Relaxed structures: Fe3CoNi3

Films of Fe3CoNi3 with (11-20) faces were cut to different thicknesses. Each has the bulk's composition, and bare surfaces. The in-plane lattice was held at the bulk's, and all atoms relaxed.

Fe3CoNi3 (R3m), spin-polarized, relaxed in r2SCAN:
{"group": "R3m", "cell": {"a": 2.504, "c": 43.185}, "sites": [["Co", "3a", 0, 0, 0.5711], ["Fe", "3a", 0, 0, 0.1436], ["Fe", "3a", 0, 0, 0.7152], ["Fe", "3a", 0, 0, 0.9986], ["Ni", "3a", 0, 0, 0.2845], ["Ni", "3a", 0, 0, 0.4293], ["Ni", "3a", 0, 0, 0.8577]]}

The (11-20) surface of Fe3CoNi3 (R3m), 3.7 Å film, spin-polarized, relaxed in PBEsol:
21
Lattice="14.3486 -0.0012 0 -0.4234 4.2498 0 0 0 15.4641" pbc="T T F"
Fe 1.966 0.613 6.511
Fe 14.1 2.415 6.499
Co 10.225 0.41 6.638
Ni 8.073 1.514 6.598
Fe 5.891 2.629 6.574
Ni 11.926 3.536 6.594
Ni 3.73 3.75 6.598
Fe 14.311 0.243 7.732
Fe 6.108 0.513 7.732
Ni 12.19 1.431 7.732
Ni 3.903 1.609 7.732
Co 10.006 2.525 7.732
Fe 1.758 2.792 7.732
Ni 7.852 3.636 7.732
Co 10.225 0.41 8.826
Ni 8.073 1.514 8.866
Fe 5.891 2.629 8.89
Ni 11.926 3.536 8.871
Ni 3.73 3.75 8.866
Fe 1.966 0.613 8.954
Fe 14.1 2.415 8.965

The (11-20) surface of Fe3CoNi3 (R3m), 3.7 Å film, spin-polarized, relaxed in r2SCAN:
21
Lattice="14.4646 -0.0115 0 -0.4298 4.3147 0 0 0 15.4641" pbc="T T F"
Fe 1.991 0.601 6.493
Fe 14.209 2.473 6.482
Ni 8.122 1.483 6.605
Fe 5.941 2.648 6.568
Ni 12.021 3.652 6.602
Ni 3.756 3.774 6.609
Co 10.308 0.423 6.658
Fe 14.426 0.254 7.732
Fe 6.155 0.498 7.732
Ni 12.29 1.52 7.732
Ni 3.938 1.604 7.732
Co 10.083 2.569 7.732
Fe 1.77 2.816 7.732
Ni 7.919 3.638 7.732
Co 10.308 0.423 8.807
Ni 8.122 1.483 8.859
Fe 5.941 2.648 8.897
Ni 12.021 3.652 8.862
Ni 3.756 3.774 8.855
Fe 1.991 0.601 8.971
Fe 14.209 2.473 8.982

The (11-20) surface of Fe3CoNi3 (R3m), 4.9 Å film, spin-polarized, relaxed in PBEsol:
28
Lattice="14.3486 -0.0012 0 -0.4234 4.2498 0 0 0 16.6962" pbc="T T F"
Fe 1.979 0.642 6.456
Fe -0.234 2.405 6.46
Fe 5.883 2.616 6.542
Ni 11.936 3.546 6.649
Co 10.219 0.407 6.693
Ni 8.06 1.508 6.667
Ni 3.727 3.743 6.652
Ni 12.195 1.43 7.648
Ni 3.909 1.615 7.642
Ni 7.828 3.63 7.647
Fe -0.015 0.261 7.662
Fe 6.087 0.494 7.715
Co 10.008 2.531 7.689
Fe 1.759 2.787 7.672
Co 10.22 0.406 9.007
Fe 1.97 0.662 9.024
Ni 8.039 1.505 9.05
Fe -0.227 2.386 9.035
Fe 5.876 2.619 8.981
Ni 11.984 3.555 9.048
Ni 3.698 3.74 9.054
Ni 12.148 1.421 10.047
Ni 3.939 1.618 10.044
Co 10.007 2.532 10.003
Ni 7.848 3.633 10.029
Fe -0.023 0.28 10.236
Fe 6.094 0.491 10.154
Fe 1.767 2.767 10.24

The (11-20) surface of Fe3CoNi3 (R3m), 4.9 Å film, spin-polarized, relaxed in r2SCAN:
28
Lattice="14.4646 -0.0115 0 -0.4298 4.3147 0 0 0 16.6962" pbc="T T F"
Fe 2.025 0.623 6.409
Fe 14.199 2.438 6.413
Fe 5.937 2.645 6.477
Co 10.29 0.435 6.691
Ni 8.11 1.529 6.69
Ni 12.006 3.636 6.661
Ni 3.774 3.756 6.675
Fe -0.01 0.273 7.646
Ni 12.299 1.484 7.62
Ni 3.94 1.594 7.6
Ni 7.891 3.683 7.613
Fe 6.135 0.49 7.72
Co 10.093 2.575 7.684
Fe 1.77 2.805 7.655
Co 10.308 0.418 9.012
Fe 1.985 0.647 9.042
Fe -0.225 2.431 9.05
Fe 5.92 2.647 8.976
Ni 8.106 1.525 9.083
Ni 12.084 3.641 9.076
Ni 3.725 3.752 9.096
Ni 12.221 1.478 10.035
Ni 3.989 1.599 10.021
Co 10.075 2.592 10.005
Ni 7.895 3.686 10.006
Fe 6.152 0.488 10.219
Fe 14.414 0.281 10.283
Fe 1.81 2.78 10.287

The (11-20) surface of Fe3CoNi3 (R3m), 6.2 Å film, spin-polarized, relaxed in PBEsol:
35
Lattice="14.3486 -0.0012 0 -0.4234 4.2498 0 0 0 17.9283" pbc="T T F"
Fe 1.991 0.652 6.431
Fe 14.095 2.388 6.432
Fe 5.891 2.634 6.533
Ni 8.071 1.515 6.634
Ni 11.918 3.523 6.627
Ni 3.739 3.766 6.625
Co 10.208 0.39 6.682
Fe -0.022 0.234 7.631
Fe 1.758 2.806 7.639
Fe 6.103 0.519 7.68
Ni 12.186 1.413 7.686
Ni 3.911 1.633 7.693
Co 10.01 2.514 7.734
Ni 7.83 3.629 7.697
Co 10.222 0.392 8.964
Fe 1.977 0.67 8.964
Ni 8.058 1.507 8.964
Fe 14.11 2.369 8.964
Fe 5.871 2.633 8.964
Ni 11.96 3.527 8.964
Ni 3.712 3.77 8.964
Fe 6.103 0.519 10.248
Ni 12.186 1.413 10.242
Ni 3.911 1.633 10.235
Co 10.01 2.514 10.195
Ni 7.83 3.629 10.231
Fe -0.022 0.234 10.297
Fe 1.758 2.806 10.289
Co 10.208 0.39 11.247
Ni 8.071 1.515 11.294
Ni 11.918 3.523 11.301
Ni 3.739 3.766 11.304
Fe 5.891 2.634 11.395
Fe 1.991 0.652 11.498
Fe 14.095 2.388 11.496

The (11-20) surface of Fe3CoNi3 (R3m), 6.2 Å film, spin-polarized, relaxed in r2SCAN:
35
Lattice="14.4646 -0.0115 0 -0.4298 4.3147 0 0 0 17.9283" pbc="T T F"
Fe 2.036 0.672 6.404
Fe 14.166 2.405 6.4
Fe 5.956 2.659 6.472
Ni 8.13 1.512 6.64
Ni 11.992 3.6 6.632
Ni 3.787 3.804 6.636
Co 10.283 0.404 6.684
Fe -0.022 0.226 7.604
Fe 1.769 2.848 7.61
Fe 6.157 0.517 7.654
Ni 12.275 1.463 7.685
Ni 3.965 1.644 7.685
Co 10.081 2.555 7.72
Ni 7.883 3.653 7.691
Co 10.305 0.399 8.964
Fe 2.004 0.688 8.964
Ni 8.116 1.502 8.964
Fe 14.215 2.384 8.964
Fe 5.923 2.669 8.964
Ni 12.056 3.61 8.964
Ni 3.736 3.807 8.964
Ni 12.275 1.463 10.243
Ni 3.965 1.644 10.243
Co 10.081 2.555 10.208
Ni 7.883 3.653 10.237
Fe -0.022 0.226 10.324
Fe 6.157 0.517 10.274
Fe 1.769 2.848 10.318
Co 10.283 0.404 11.245
Ni 8.13 1.512 11.288
Ni 11.992 3.6 11.297
Ni 3.787 3.804 11.293
Fe 2.036 0.672 11.524
Fe 14.166 2.405 11.528
Fe 5.956 2.659 11.456
